Relaxed structures: HfTa2ZrSi4

One point defect at a time was put into HfTa2ZrSi4: Hf vacancy; Hf-on-Ta antisite (site 1 of 2). The perfect cell has 32 atoms. Its lattice was held, and the atoms relaxed.

A neutral Hf-on-Ta antisite (site 1 of 2) in HfTa2ZrSi4 (Pmm2), 32-atom cell, relaxed in r2SCAN (VASP):
{"group": "Amm2", "cell": {"a": 8.507, "b": 12.165, "c": 10.439}, "sites": [["Hf", "2a", 0, 0, 0.8926], ["Hf", "4e", 0.5, 0.1252, 0.1424], ["Hf", "4e", 0.5, 0.1262, 0.6389], ["Si", "4c", 0.241, 0, 0.5679], ["Si", "4c", 0.2447, 0, 0.0706], ["Si", "8f", 0.2406, 0.1243, 0.3106], ["Si", "8f", 0.2407, 0.2442, 0.053], ["Si", "8f", 0.2438, 0.1263, 0.8007], ["Ta", "2a", 0, 0, 0.3954], ["Ta", "4d", 0, 0.1245, 0.1432], ["Ta", "4d", 0, 0.1277, 0.6381], ["Ta", "4d", 0, 0.2492, 0.8885], ["Zr", "2b", 0.5, 0, 0.3922], ["Zr", "2b", 0.5, 0, 0.8913], ["Zr", "4e", 0.5, 0.2498, 0.89]]}

A neutral Hf-on-Ta antisite (site 1 of 2) in HfTa2ZrSi4 (Pmm2), 32-atom cell, relaxed in LDA (VASP):
{"group": "Amm2", "cell": {"a": 8.483, "b": 11.971, "c": 10.286}, "sites": [["Hf", "2a", 0, 0, 0.8918], ["Hf", "4e", 0.5, 0.1251, 0.1424], ["Hf", "4e", 0.5, 0.1259, 0.6393], ["Si", "4c", 0.2414, 0, 0.5642], ["Si", "4c", 0.2451, 0, 0.066], ["Si", "8f", 0.2413, 0.1248, 0.3101], ["Si", "8f", 0.2414, 0.2456, 0.0553], ["Si", "8f", 0.2441, 0.127, 0.8021], ["Ta", "2a", 0, 0, 0.394], ["Ta", "4d", 0, 0.1244, 0.1432], ["Ta", "4d", 0, 0.1271, 0.6388], ["Ta", "4d", 0, 0.2494, 0.8899], ["Zr", "2b", 0.5, 0, 0.3922], ["Zr", "2b", 0.5, 0, 0.891], ["Zr", "4e", 0.5, 0.2499, 0.8906]]}
